Computed properties of ZrPt2S2Se4 (P3m1)

ZrPt2S2Se4 was built from HfPt2S2Se4 (P3m1; itself made from PtSe2 by substitution) by replacing Hf by Zr.

r2SCAN+D3(BJ): meta-GGA DFT (VASP), gave the structure
HSE06+D3(BJ): hybrid DFT (VASP), at the r2SCAN+D3(BJ) geometry
rev-vdW-DF2: plane-wave DFT (VASP), relaxed for itself

Computing times, on virtual CPUs of a shared Intel Xeon server
Method | k-points | One run
r2SCAN+D3(BJ) (VASP) | 10×10×2 | not given
r2SCAN+D3(BJ) (GPAW) | 10×10×2 | 11 min on 8 CPUs
rev-vdW-DF2 (VASP) | 10×10×2 | not given
r2SCAN+rVV10 (VASP) | 10×10×2 | not given
HSE06+D3(BJ) (VASP) | 10×10×2 | not given
HSEsol (VASP) | 5×5×1 | not given
RPA@r2SCAN (VASP) | n/a | not given
One run is the wall time to compute the 9-atom cell from scratch, at fixed geometry with those k-points, plus any analysis of its bands, orbitals and charges, which differs between methods. HSE06+D3(BJ) (VASP) takes its exact exchange from every second k-point along each axis. The RPA's time for a cell covers about twenty starts of its program, on the primitive cell and several k-meshes, which count as one run.

Spin-orbit coupling is left out of the properties listed below, though the crystal holds Pt. The formation energy's elemental references include the S8 molecule. The density of states is a broadened average over interpolated bands, and can be 20% or more from the value at the Fermi level itself.

The crystal is trigonal (P3m1). Its primitive cell in POSCAR format:
ZrPt2S2Se4
1.0
-1.8441 3.1941 0
-1.8441 -3.1941 0
0 0 16.66
S Se Zr Pt
2 4 1 2
Direct
0.6667 0.3333 0.5717
0.3333 0.6667 0.4027
0.6667 0.3333 0.2543
0.3333 0.6667 0.0888
0.6667 0.3333 0.9305
0.3333 0.6667 0.7543
0 0 0.6559
0 0 0.01
0 0 0.3318

Band gap (eV): r2SCAN+D3(BJ) gives 0.26, HSE06+D3(BJ) gives 0.54, rev-vdW-DF2 gives 0.00
Formation energy (eV/atom): r2SCAN+D3(BJ) gives −0.870, rev-vdW-DF2 gives −0.769
Volume per atom (Å³): r2SCAN+D3(BJ) gives 21.81, rev-vdW-DF2 gives 21.55
Density of states at E_F (states/eV per atom): rev-vdW-DF2 gives 0.12

VdW-DF2 in the program VASP disagrees on the volume per atom, giving 24.91 Å³.

The RPA's numerical error is about 5 meV per atom in a crystal with a clear gap and 15 in one without, or at times three times that, so it doesn't resolve smaller differences. In RPA@r2SCAN (VASP), at the r2SCAN+D3(BJ) geometry, this crystal's formation energy from the elements is −0.822 eV/atom.